Relaxed structures: Fe2Co

In Fe2Co, every Fe atom was replaced by Mn, Ru or W. Each began in the structure of Fe2Co, and the atoms and the lattice relaxed within its symmetry.

Fe2Co (Fmmm), spin-polarized, relaxed in optB86b-vdW (VASP):
{"group": "Fmmm", "cell": {"a": 2.803, "b": 4.004, "c": 11.957}, "sites": [["Co", "4a", 0, 0, 0], ["Fe", "8i", 0, 0, 0.3342]]}

Mn2Co (Fmmm), spin-polarized, relaxed in optB86b-vdW (VASP):
{"group": "Fmmm", "cell": {"a": 2.687, "b": 3.978, "c": 12.062}, "sites": [["Co", "4a", 0, 0, 0], ["Mn", "8i", 0, 0, 0.3311]]}

Ru2Co (Fmmm), spin-polarized, unstable to distortion according to a learned potential, relaxed in PBEsol (Quantum ESPRESSO):
{"group": "Fmmm", "cell": {"a": 2.693, "b": 4.42, "c": 12.999}, "sites": [["Co", "4a", 0, 0, 0], ["Ru", "8i", 0, 0, 0.3366]]}

Ru2Co (Fmmm), spin-polarized, unstable to distortion according to a learned potential, relaxed in optB86b-vdW (VASP):
{"group": "Fmmm", "cell": {"a": 2.708, "b": 4.448, "c": 13.07}, "sites": [["Co", "4a", 0, 0, 0], ["Ru", "8i", 0, 0, 0.3366]]}

W2Co (Fmmm), relaxed in optB86b-vdW (VASP):
{"group": "Fmmm", "cell": {"a": 3.54, "b": 3.992, "c": 11.872}, "sites": [["Co", "4a", 0, 0, 0], ["W", "8i", 0, 0, 0.3455]]}

W2Co (Fmmm), held on the lattice of Fe2Co, relaxed in PBEsol (Quantum ESPRESSO):
{"group": "Fmmm", "cell": {"a": 2.791, "b": 3.978, "c": 11.875}, "sites": [["Co", "4a", 0, 0, 0], ["W", "8i", 0, 0, 0.3421]]}

W2Co (Fmmm), held on the lattice of Fe2Co, relaxed in optB86b-vdW (VASP):
{"group": "Fmmm", "cell": {"a": 2.803, "b": 4.004, "c": 11.957}, "sites": [["Co", "4a", 0, 0, 0], ["W", "8i", 0, 0, 0.342]]}
